Relaxed structures: TiGa

The crystal structure of TiGa was changed from P4/mmm to Amm2, Cmcm or Pnma. The composition was held, and the atoms and the lattice relaxed within each structure's symmetry.

TiGa (P4/mmm), relaxed in HSE06 (our DFT code):
{"group": "P4/mmm", "cell": {"a": 2.797, "c": 3.959}, "sites": [["Ga", "1d", 0.5, 0.5, 0.5], ["Ti", "1a", 0, 0, 0]]}

TiGa (Amm2), unstable to distortion according to a learned potential, relaxed in r2SCAN (our DFT code):
{"group": "Amm2", "cell": {"a": 2.806, "b": 13.905, "c": 4.793}, "sites": [["Ga", "2b", 0.5, 0, 0.4847], ["Ga", "4e", 0.5, 0.1577, 0.8132], ["Ti", "2a", 0, 0, 0.9988], ["Ti", "4d", 0, 0.1703, 0.3111]]}

TiGa (Amm2), unstable to distortion according to a learned potential, relaxed in PBEsol (our DFT code):
{"group": "Amm2", "cell": {"a": 2.79, "b": 13.792, "c": 4.754}, "sites": [["Ga", "2b", 0.5, 0, 0.4842], ["Ga", "4e", 0.5, 0.1583, 0.8135], ["Ti", "2a", 0, 0, 0.9983], ["Ti", "4d", 0, 0.1703, 0.3113]]}

TiGa (Amm2), unstable to distortion according to a learned potential, relaxed in HSE06 (our DFT code):
{"group": "Amm2", "cell": {"a": 2.79, "b": 13.958, "c": 4.813}, "sites": [["Ga", "2b", 0.5, 0, 0.4857], ["Ga", "4e", 0.5, 0.1577, 0.8131], ["Ti", "2a", 0, 0, 0.0017], ["Ti", "4d", 0, 0.1702, 0.3092]]}

TiGa (Cmcm), relaxed in r2SCAN (our DFT code):
{"group": "Cmcm", "cell": {"a": 3.144, "b": 10.215, "c": 3.963}, "sites": [["Ga", "4c", 0, 0.4237, 0.75], ["Ti", "4c", 0, 0.1638, 0.75]]}

TiGa (Cmcm), relaxed in PBEsol (our DFT code):
{"group": "Cmcm", "cell": {"a": 3.11, "b": 10.171, "c": 3.947}, "sites": [["Ga", "4c", 0, 0.4236, 0.75], ["Ti", "4c", 0, 0.1644, 0.75]]}

TiGa (Cmcm), relaxed in HSE06 (our DFT code):
{"group": "Cmcm", "cell": {"a": 3.099, "b": 10.295, "c": 3.976}, "sites": [["Ga", "4c", 0, 0.4241, 0.75], ["Ti", "4c", 0, 0.1669, 0.75]]}

TiGa (Pnma), relaxed in r2SCAN (our DFT code):
{"group": "Pnma", "cell": {"a": 5.241, "b": 4.476, "c": 5.34}, "sites": [["Ga", "4c", 0.0966, 0.25, 0.3695], ["Ti", "4c", 0.1257, 0.25, 0.875]]}

TiGa (Pnma), relaxed in PBEsol (our DFT code):
{"group": "Pnma", "cell": {"a": 5.196, "b": 4.448, "c": 5.312}, "sites": [["Ga", "4c", 0.097, 0.25, 0.3699], ["Ti", "4c", 0.1246, 0.25, 0.8756]]}

TiGa (Pnma), relaxed in HSE06 (our DFT code):
{"group": "Pnma", "cell": {"a": 5.204, "b": 4.514, "c": 5.326}, "sites": [["Ga", "4c", 0.0992, 0.25, 0.3689], ["Ti", "4c", 0.1257, 0.25, 0.8742]]}

TiGa (Pnma), relaxed in LDA (CP2K):
{"group": "Pnma", "cell": {"a": 5.156, "b": 4.402, "c": 5.261}, "sites": [["Ga", "4c", 0.0979, 0.25, 0.3703], ["Ti", "4c", 0.1249, 0.25, 0.8762]]}
